W2MnSe4Te2 (P3m1)

This crystal was derived from W2CrSe4Te2 (P3m1) by replacing Cr by Mn.

Structure relaxed by r2SCAN+rVV10 in our DFT code. Also run on that structure: PBEsol+SOC (VASP). Relaxed separately: rVV10 (our DFT code).

Computing times, on virtual CPUs of a shared AMD EPYC server
Method | k-points | One run
r2SCAN+rVV10 (our DFT code) | 11×11×2 | 2 min on 2 CPUs
r2SCAN+rVV10 (VASP) | 11×11×2 | not given
rVV10 (our DFT code) | 11×11×2 | 2.2 min on 1 CPU
PBEsol+SOC (VASP) | 11×11×2 | not given
r2SCAN (our DFT code) | 11×11×2 | 2.5 min on 1 CPU
HSE06 (our DFT code) | 10×10×2 | 1.9 min on 16 CPUs
HSE12 (our DFT code) | 6×6×1 | 2.6 min on 2 CPUs
PBEsol+DMFT (w2dynamics) | 12×12×2 | not given
One run is the wall time to compute the 9-atom cell from scratch, at fixed geometry with those k-points, plus any analysis of its bands, orbitals and charges, which differs between methods. DMFT's k-points and times are for primitive cells, which can have fewer atoms, and one run covers its bands and all the iterations of its loop.

r2SCAN+rVV10 tends to overstate a metal's moments. The formation energy's elemental references include antiferromagnetic fcc Mn. The density of states is a broadened average over interpolated bands, and can be 20% or more from the value at the Fermi level itself. Bulk W2MnSe4Te2 was computed with parallel spins. At its relaxed geometry under rVV10, the lower of two antiparallel starts ends about 75 meV per magnetic atom lower, so the moment, gap and stability given are not the ground state's. That test may not hold for r2SCAN+rVV10, which finds much larger moments.

Method | Formation energy (eV/atom) | Spin moment per atom (μB) | Volume per atom (Å³) | Density of states at E_F (states/eV per atom)
r2SCAN+rVV10 | −0.437 | 0.33 | 22.87 | 0.15
rVV10 | −0.277 | 0.21 | 23.22 | 0.30
PBEsol+SOC | n/a | 0.23 | n/a | 0.33

It has no band gap in r2SCAN+rVV10, and the states at the Fermi level are mainly Te p and Mn d. It has none in HSE06 either. Dynamical mean-field theory (PBEsol+DMFT in w2dynamics; U = 6 eV and J = 0.76 eV on Mn d; a static U of 3 eV on Se p and 2 eV on Te p) describes the paramagnet at 600 K. Such results depend on U and J, and some true Mott insulators stay metals. The paramagnet is a bad metal, in which d electrons of Mn scatter too strongly to form quasiparticles, so it has no mass enhancement. It has unscreened d moments of up to 2.7 μB.

data_W2MnSe4Te2
_symmetry_space_group_name_H-M 'P3m1'
_symmetry_Int_Tables_number 156
_cell_length_a 3.386
_cell_length_b 3.386
_cell_length_c 20.734
_cell_angle_alpha 90
_cell_angle_beta 90
_cell_angle_gamma 120
loop_
_atom_site_label
_atom_site_fract_x
_atom_site_fract_y
_atom_site_fract_z
Mn1 0 0 0.0007
Se1 0 0 0.5911
Se2 0 0 0.749
Se3 0.3333 0.6667 0.2777
Se4 0.3333 0.6667 0.4355
Te1 0.3333 0.6667 0.0883
Te2 0.3333 0.6667 0.9134
W1 0 0 0.3566
W2 0.3333 0.6667 0.67